Relaxed structures: ZnCd2Hg3S3Te3

Biaxial strain was applied to ZnCd2Hg3S3Te3 in the (001) plane. Positive strain is tensile. Indices refer to the conventional cell of the ordered crystal (Cm). On the hexagonal axes of the simpler crystal in which Zn and Cd aren't told apart, (001) is of the type {0001}. The atoms and the rest of the lattice relaxed, so that the only stress is the imposed one.

ZnCd2Hg3S3Te3 (Cm), relaxed in r2SCAN+rVV10 (our DFT code):
{"group": "Cm", "cell": {"a": 7.518, "b": 13.057, "c": 7.464, "beta": 109.49}, "sites": [["Cd", "4b", 0.009, 0.1676, 0.5227], ["Hg", "2a", 0.4893, 0.5, 0.9789], ["Hg", "4b", 0.4926, 0.1641, 0.9776], ["S", "2a", 0.1189, 0.5, 0.854], ["S", "4b", 0.1245, 0.1678, 0.8798], ["Te", "2a", 0.1423, 0, 0.3784], ["Te", "4b", 0.1189, 0.3423, 0.3766], ["Zn", "2a", 0.0096, 0.5, 0.5253]]}

ZnCd2Hg3S3Te3 (Cm), -1% biaxial strain in the (001) plane, relaxed in r2SCAN (our DFT code):
{"group": "Cm", "cell": {"a": 7.494, "b": 12.998, "c": 7.557, "beta": 109.23}, "sites": [["Cd", "4b", 0.4908, 0.3326, 0.4751], ["Hg", "2a", 0.0097, 0, 0.0188], ["Hg", "4b", 0.0061, 0.3362, 0.0197], ["S", "2a", 0.3818, 0, 0.1489], ["S", "4b", 0.3758, 0.3322, 0.1223], ["Te", "2a", 0.3589, 0.5, 0.6235], ["Te", "4b", 0.3818, 0.1579, 0.625], ["Zn", "2a", 0.4907, 0, 0.4745]]}

ZnCd2Hg3S3Te3 (Cm), -1% biaxial strain in the (001) plane, relaxed in PBEsol (our DFT code):
{"group": "Cm", "cell": {"a": 7.419, "b": 12.862, "c": 7.497, "beta": 109.22}, "sites": [["Cd", "4b", 0.0091, 0.1674, 0.5247], ["Hg", "2a", 0.4908, 0.5, 0.9802], ["Hg", "4b", 0.4936, 0.1641, 0.9796], ["S", "2a", 0.1191, 0.5, 0.8536], ["S", "4b", 0.1243, 0.1678, 0.8776], ["Te", "2a", 0.1409, 0, 0.3758], ["Te", "4b", 0.1179, 0.3421, 0.3745], ["Zn", "2a", 0.0097, 0.5, 0.5276]]}

ZnCd2Hg3S3Te3 (Cm), -1% biaxial strain in the (001) plane, relaxed in LDA (CP2K):
{"group": "Cm", "cell": {"a": 7.367, "b": 12.775, "c": 7.444, "beta": 109.21}, "sites": [["Cd", "4b", 0.0091, 0.1674, 0.5246], ["Hg", "2a", 0.4897, 0.5, 0.9795], ["Hg", "4b", 0.4935, 0.1641, 0.9787], ["S", "2a", 0.1188, 0.5, 0.8535], ["S", "4b", 0.1247, 0.1677, 0.879], ["Te", "2a", 0.1416, 0, 0.3758], ["Te", "4b", 0.1177, 0.3424, 0.3744], ["Zn", "2a", 0.0099, 0.5, 0.5277]]}

ZnCd2Hg3S3Te3 (Cm), -0.5% biaxial strain in the (001) plane, relaxed in r2SCAN (our DFT code):
{"group": "Cm", "cell": {"a": 7.531, "b": 13.063, "c": 7.533, "beta": 109.4}, "sites": [["Cd", "4b", 0.0087, 0.1675, 0.5234], ["Hg", "2a", 0.4905, 0.5, 0.9803], ["Hg", "4b", 0.4933, 0.164, 0.9794], ["S", "2a", 0.1188, 0.5, 0.8525], ["S", "4b", 0.1242, 0.1678, 0.8781], ["Te", "2a", 0.1418, 0, 0.3777], ["Te", "4b", 0.1184, 0.3422, 0.376], ["Zn", "2a", 0.0094, 0.5, 0.5257]]}

ZnCd2Hg3S3Te3 (Cm), -0.5% biaxial strain in the (001) plane, relaxed in PBEsol (our DFT code):
{"group": "Cm", "cell": {"a": 7.457, "b": 12.927, "c": 7.473, "beta": 109.38}, "sites": [["Cd", "4b", 0.0086, 0.1675, 0.5236], ["Hg", "2a", 0.4907, 0.5, 0.9793], ["Hg", "4b", 0.4931, 0.1642, 0.9786], ["S", "2a", 0.1195, 0.5, 0.8547], ["S", "4b", 0.1245, 0.1678, 0.8783], ["Te", "2a", 0.1414, 0, 0.3769], ["Te", "4b", 0.1182, 0.3422, 0.3755], ["Zn", "2a", 0.0096, 0.5, 0.5272]]}

ZnCd2Hg3S3Te3 (Cm), -0.5% biaxial strain in the (001) plane, relaxed in LDA (CP2K):
{"group": "Cm", "cell": {"a": 7.404, "b": 12.839, "c": 7.421, "beta": 109.37}, "sites": [["Cd", "4b", 0.4914, 0.3325, 0.4768], ["Hg", "2a", 0.0102, 0, 0.0215], ["Hg", "4b", 0.0071, 0.3357, 0.0223], ["S", "2a", 0.3807, 0, 0.1451], ["S", "4b", 0.3751, 0.3323, 0.1204], ["Te", "2a", 0.3578, 0.5, 0.6231], ["Te", "4b", 0.3821, 0.1575, 0.6246], ["Zn", "2a", 0.4901, 0, 0.4722]]}

ZnCd2Hg3S3Te3 (Cm), +0.5% biaxial strain in the (001) plane, relaxed in r2SCAN (our DFT code):
{"group": "Cm", "cell": {"a": 7.607, "b": 13.195, "c": 7.489, "beta": 109.72}, "sites": [["Cd", "4b", 0.4921, 0.3325, 0.479], ["Hg", "2a", 0.0095, 0, 0.0213], ["Hg", "4b", 0.0076, 0.3356, 0.0224], ["S", "2a", 0.3805, 0, 0.1452], ["S", "4b", 0.3754, 0.3322, 0.1208], ["Te", "2a", 0.3572, 0.5, 0.6202], ["Te", "4b", 0.381, 0.1577, 0.622], ["Zn", "2a", 0.4907, 0, 0.4746]]}

ZnCd2Hg3S3Te3 (Cm), +0.5% biaxial strain in the (001) plane, relaxed in PBEsol (our DFT code):
{"group": "Cm", "cell": {"a": 7.532, "b": 13.057, "c": 7.428, "beta": 109.71}, "sites": [["Cd", "4b", 0.0079, 0.1675, 0.5212], ["Hg", "2a", 0.4906, 0.5, 0.9777], ["Hg", "4b", 0.4923, 0.1645, 0.9769], ["S", "2a", 0.1202, 0.5, 0.8567], ["S", "4b", 0.1249, 0.1678, 0.8795], ["Te", "2a", 0.1423, 0, 0.3791], ["Te", "4b", 0.1187, 0.3422, 0.3775], ["Zn", "2a", 0.0094, 0.5, 0.5265]]}

ZnCd2Hg3S3Te3 (Cm), +0.5% biaxial strain in the (001) plane, relaxed in LDA (CP2K):
{"group": "Cm", "cell": {"a": 7.478, "b": 12.968, "c": 7.374, "beta": 109.7}, "sites": [["Cd", "4b", 0.0079, 0.1675, 0.5208], ["Hg", "2a", 0.4897, 0.5, 0.9768], ["Hg", "4b", 0.492, 0.1646, 0.9759], ["S", "2a", 0.1201, 0.5, 0.857], ["S", "4b", 0.1253, 0.1677, 0.8808], ["Te", "2a", 0.1431, 0, 0.3791], ["Te", "4b", 0.1185, 0.3426, 0.3775], ["Zn", "2a", 0.0098, 0.5, 0.5271]]}

ZnCd2Hg3S3Te3 (Cm), +1% biaxial strain in the (001) plane, relaxed in r2SCAN (our DFT code):
{"group": "Cm", "cell": {"a": 7.645, "b": 13.26, "c": 7.467, "beta": 109.88}, "sites": [["Cd", "4b", 0.4924, 0.3325, 0.4802], ["Hg", "2a", 0.0096, 0, 0.022], ["Hg", "4b", 0.0079, 0.3354, 0.0232], ["S", "2a", 0.3801, 0, 0.1442], ["S", "4b", 0.3753, 0.3321, 0.1203], ["Te", "2a", 0.3568, 0.5, 0.6192], ["Te", "4b", 0.3807, 0.1576, 0.6211], ["Zn", "2a", 0.4907, 0, 0.4748]]}

ZnCd2Hg3S3Te3 (Cm), +1% biaxial strain in the (001) plane, relaxed in PBEsol (our DFT code):
{"group": "Cm", "cell": {"a": 7.569, "b": 13.122, "c": 7.407, "beta": 109.87}, "sites": [["Cd", "4b", 0.0075, 0.1675, 0.5201], ["Hg", "2a", 0.4904, 0.5, 0.977], ["Hg", "4b", 0.492, 0.1647, 0.9761], ["S", "2a", 0.1205, 0.5, 0.8576], ["S", "4b", 0.125, 0.1678, 0.88], ["Te", "2a", 0.1427, 0, 0.3801], ["Te", "4b", 0.119, 0.3423, 0.3785], ["Zn", "2a", 0.0093, 0.5, 0.5261]]}

ZnCd2Hg3S3Te3 (Cm), +1% biaxial strain in the (001) plane, relaxed in r2SCAN+rVV10 (our DFT code):
{"group": "Cm", "cell": {"a": 7.595, "b": 13.192, "c": 7.415, "beta": 109.84}, "sites": [["Cd", "4b", 0.0081, 0.1676, 0.52], ["Hg", "2a", 0.4893, 0.5, 0.9771], ["Hg", "4b", 0.4915, 0.1645, 0.9757], ["S", "2a", 0.1199, 0.5, 0.8566], ["S", "4b", 0.1248, 0.1678, 0.881], ["Te", "2a", 0.1434, 0, 0.3807], ["Te", "4b", 0.1195, 0.3424, 0.3787], ["Zn", "2a", 0.0096, 0.5, 0.5251]]}

ZnCd2Hg3S3Te3 (Cm), +1% biaxial strain in the (001) plane, relaxed in LDA (CP2K):
{"group": "Cm", "cell": {"a": 7.516, "b": 13.033, "c": 7.352, "beta": 109.86}, "sites": [["Cd", "4b", 0.0075, 0.1675, 0.5197], ["Hg", "2a", 0.4896, 0.5, 0.976], ["Hg", "4b", 0.4917, 0.1647, 0.975], ["S", "2a", 0.1204, 0.5, 0.858], ["S", "4b", 0.1255, 0.1677, 0.8814], ["Te", "2a", 0.1435, 0, 0.3801], ["Te", "4b", 0.1188, 0.3426, 0.3785], ["Zn", "2a", 0.0096, 0.5, 0.5267]]}

ZnCd2Hg3S3Te3 (Cm), +1% biaxial strain in the (001) plane, other dimensions held, relaxed in r2SCAN (our DFT code):
{"group": "Cm", "cell": {"a": 7.645, "b": 13.26, "c": 7.519, "beta": 109.74}, "sites": [["Cd", "4b", 0.4923, 0.3325, 0.4793], ["Hg", "2a", 0.0089, 0, 0.021], ["Hg", "4b", 0.0075, 0.3355, 0.022], ["S", "2a", 0.3805, 0, 0.1455], ["S", "4b", 0.3756, 0.3321, 0.1214], ["Te", "2a", 0.3572, 0.5, 0.62], ["Te", "4b", 0.381, 0.1577, 0.6218], ["Zn", "2a", 0.4907, 0, 0.4745]]}

ZnCd2Hg3S3Te3 (Cm), +1% biaxial strain in the (001) plane, other dimensions held, relaxed in PBEsol (our DFT code):
{"group": "Cm", "cell": {"a": 7.569, "b": 13.122, "c": 7.459, "beta": 109.73}, "sites": [["Cd", "4b", 0.0077, 0.1674, 0.5209], ["Hg", "2a", 0.4911, 0.5, 0.978], ["Hg", "4b", 0.4924, 0.1646, 0.9773], ["S", "2a", 0.1202, 0.5, 0.8564], ["S", "4b", 0.1248, 0.1678, 0.8789], ["Te", "2a", 0.1422, 0, 0.3793], ["Te", "4b", 0.1187, 0.3422, 0.3778], ["Zn", "2a", 0.0093, 0.5, 0.5264]]}

ZnCd2Hg3S3Te3 (Cm), +1% biaxial strain in the (001) plane, other dimensions held, relaxed in LDA (CP2K):
{"group": "Cm", "cell": {"a": 7.516, "b": 13.033, "c": 7.406, "beta": 109.71}, "sites": [["Cd", "4b", 0.0077, 0.1674, 0.5206], ["Hg", "2a", 0.4902, 0.5, 0.9771], ["Hg", "4b", 0.4921, 0.1647, 0.9763], ["S", "2a", 0.1201, 0.5, 0.8567], ["S", "4b", 0.1251, 0.1677, 0.8803], ["Te", "2a", 0.1431, 0, 0.3794], ["Te", "4b", 0.1185, 0.3426, 0.3778], ["Zn", "2a", 0.0097, 0.5, 0.5271]]}
